Relaxed structures: Ca6Mg2O

Films of Ca6Mg2O with (111) faces were cut to different thicknesses. Each has the bulk's composition, and bare surfaces. Indices refer to the conventional cell of the ordered crystal (Fm-3m). The in-plane lattice was held at the bulk's, and all atoms relaxed.

Ca6Mg2O (Fm-3m), relaxed in PBEsol:
{"group": "Fm-3m", "cell": {"a": 10.132}, "sites": [["Ca", "24e", 0, 0, 0.2409], ["Mg", "8c", 0.25, 0.25, 0.25], ["O", "4a", 0, 0, 0]]}

The (111) surface of Ca6Mg2O (Fm-3m), 5.8 Å film, relaxed in r2SCAN:
9
Lattice="7.2426 0 0 -3.6213 6.2723 0 0 0 15.9248" pbc="T T F"
Mg 0 0 6.617
Ca 3.621 0.077 6.56
Ca 1.877 3.098 6.56
Ca 5.365 3.098 6.56
O 3.621 2.091 7.962
Mg 0 4.182 9.308
Ca 1.877 1.084 9.365
Ca 5.365 1.084 9.365
Ca 3.621 4.105 9.365

The (111) surface of Ca6Mg2O (Fm-3m), 5.8 Å film, relaxed in PBEsol:
9
Lattice="7.1643 0 0 -3.5821 6.2044 0 0 0 15.9248" pbc="T T F"
Ca 3.582 0.077 6.558
Ca 1.858 3.064 6.558
Ca 5.306 3.064 6.558
Mg 0 0 6.671
O 3.582 2.068 7.962
Mg 0 4.136 9.254
Ca 1.858 1.073 9.366
Ca 5.306 1.073 9.366
Ca 3.582 4.059 9.366

The (111) surface of Ca6Mg2O (Fm-3m), 11.7 Å film, relaxed in r2SCAN:
18
Lattice="7.2426 0 0 -3.6213 6.2723 0 0 0 21.7744" pbc="T T F"
Ca 3.621 0.08 6.54
Ca 1.88 3.096 6.54
Ca 5.363 3.096 6.54
Mg 0 0 6.572
O 3.621 2.091 7.914
Ca 1.883 1.087 9.365
Ca 5.359 1.087 9.365
Ca 3.621 4.098 9.365
Mg 0 4.182 9.395
Mg 3.621 2.091 12.379
Ca 0 2.175 12.409
Ca -1.738 5.185 12.409
Ca 1.738 5.185 12.409
O 0 4.182 13.86
Mg 0 0 15.202
Ca -1.741 3.176 15.234
Ca 1.741 3.176 15.234
Ca 0 6.192 15.234

The (111) surface of Ca6Mg2O (Fm-3m), 11.7 Å film, relaxed in PBEsol:
18
Lattice="7.1643 0 0 -3.5821 6.2044 0 0 0 21.7744" pbc="T T F"
Mg 0 0 6.641
Ca 3.582 0.077 6.576
Ca 1.858 3.064 6.576
Ca 5.307 3.064 6.576
O 3.582 2.068 7.935
Ca 1.859 1.073 9.385
Ca 5.305 1.073 9.385
Mg 0 4.136 9.409
Ca 3.582 4.058 9.385
Ca 0 2.146 12.389
Mg 3.582 2.068 12.365
Ca -1.723 5.131 12.389
Ca 1.723 5.131 12.389
O 0 4.136 13.84
Mg 0 0 15.133
Ca -1.725 3.141 15.199
Ca 1.725 3.141 15.199
Ca 0 6.128 15.199

The (111) surface of Ca6Mg2O (Fm-3m), 17.5 Å film, relaxed in r2SCAN:
27
Lattice="7.2426 0 0 -3.6213 6.2723 0 0 0 27.624" pbc="T T F"
Mg 0 0 6.535
Ca 3.621 0.08 6.513
Ca 1.88 3.096 6.513
Ca 5.363 3.096 6.513
O 3.621 2.091 7.884
Ca 1.878 1.084 9.335
Ca 5.365 1.084 9.335
Ca 3.621 4.104 9.335
Mg 0 4.182 9.374
Mg 3.621 2.091 12.352
Ca 0 2.174 12.39
Ca -1.738 5.185 12.39
Ca 1.738 5.185 12.39
O 0 4.182 13.812
Ca -1.738 3.178 15.234
Ca 1.738 3.178 15.234
Ca 0 6.189 15.234
Mg 0 0 15.272
Ca 1.744 1.007 18.289
Ca 5.499 1.007 18.289
Mg 0 4.182 18.25
Ca 3.621 4.259 18.289
O 0 0 19.741
Ca 0 2.011 21.111
Mg 3.621 2.091 21.089
Ca -1.88 5.267 21.111
Ca 1.88 5.267 21.111

The (111) surface of Ca6Mg2O (Fm-3m), 17.5 Å film, relaxed in PBEsol:
27
Lattice="7.1643 0 0 -3.5821 6.2044 0 0 0 27.624" pbc="T T F"
Mg 0 0 6.639
Ca 3.582 0.076 6.578
Ca 1.857 3.064 6.578
Ca 5.307 3.064 6.578
O 3.582 2.068 7.939
Ca 1.854 1.071 9.386
Ca 5.31 1.071 9.386
Mg 0 4.136 9.413
Ca 3.582 4.063 9.386
Ca 0 2.146 12.402
Mg 3.582 2.068 12.363
Ca -1.724 5.131 12.402
Ca 1.724 5.131 12.402
O 0 4.136 13.812
Ca -1.724 3.141 15.222
Ca 1.724 3.141 15.222
Ca 0 6.127 15.222
Mg 0 0 15.261
Ca 1.728 0.997 18.238
Ca 5.437 0.997 18.238
Mg 0 4.136 18.211
Ca 3.582 4.209 18.238
O 0 0 19.685
Ca 0 1.992 21.046
Mg 3.582 2.068 20.985
Ca -1.857 5.208 21.046
Ca 1.857 5.208 21.046
